Computed properties of Zn3B2Ge3C2 (P-6m2)

Zn3B2Ge3C2 was modelled from Hg3B2Ge3C2 (P-6m2; itself made from Al3BC by substitution) by replacing Hg by Zn.

Structure relaxed by PBE in the program GPAW.

Computing times, on virtual CPUs of a shared server
Method | k-points | One run
PBE (GPAW) | 10×10×2 | 95 s on 2 CPUs
One run is the wall time to compute the 10-atom cell from scratch, at fixed geometry with those k-points, plus any analysis of its bands, orbitals and charges, which differs between methods.

The cell's proportions changed by 24% as it relaxed. A machine-learned potential finds that this structure, once disturbed, distorts and gains at least 37 meV per atom. The density of states is a broadened average over interpolated bands, and can be 20% or more from the value at the Fermi level itself. In a related crystal, the density of states at E_F still moved on a denser k-mesh. The formation energy's elemental references include diamond-cubic C.

The crystal is hexagonal, P-6m2 (No. 187), with a = 3.511 Å, c = 12.431 Å. Its sites are B 2g (0, 0, 0.2307); C 1c (1/3, 2/3, 0), 1f (2/3, 1/3, 1/2); Ge 2h (1/3, 2/3, 0.1657), 1b (0, 0, 1/2); Zn 2i (2/3, 1/3, 0.3209), 1a (0, 0, 0).

Method | Formation energy (eV/atom) | Volume per atom (Å³) | Density of states at E_F (states/eV per atom)
PBE | 0.675 | 13.27 | 0.20

It has no band gap in PBE. The machine-learned potential PET-OMat-S has no result, as it relaxes the parent to another structure.

In PBE it is unstable against its elements.